Relaxed structures from a DFT study of SiGe (F-43m) with B on 6.25% of the Ge sites (1.5×10²¹ cm⁻³); ordered alloy, periodic array of neutral dopants, at the undoped r2SCAN lattice

They can include metastable forms, forms that only their symmetry keeps from distorting, and reference structures, such as a clean host or a free molecule. Many lattices were held, and may come from another functional.

A doped cell (Ge15BSi16), relaxed in r2SCAN on the undoped crystal's lattice:
{"group": "I-43m", "cell": {"a": 11.094}, "sites": [["B", "2a", 0, 0, 0], ["Ge", "6b", 0, 0, 0.5], ["Ge", "24g", 0.0012, 0.2452, 0.2452], ["Si", "8c", 0.1092, 0.1092, 0.1092], ["Si", "24g", 0.1254, 0.3728, 0.3728]]}
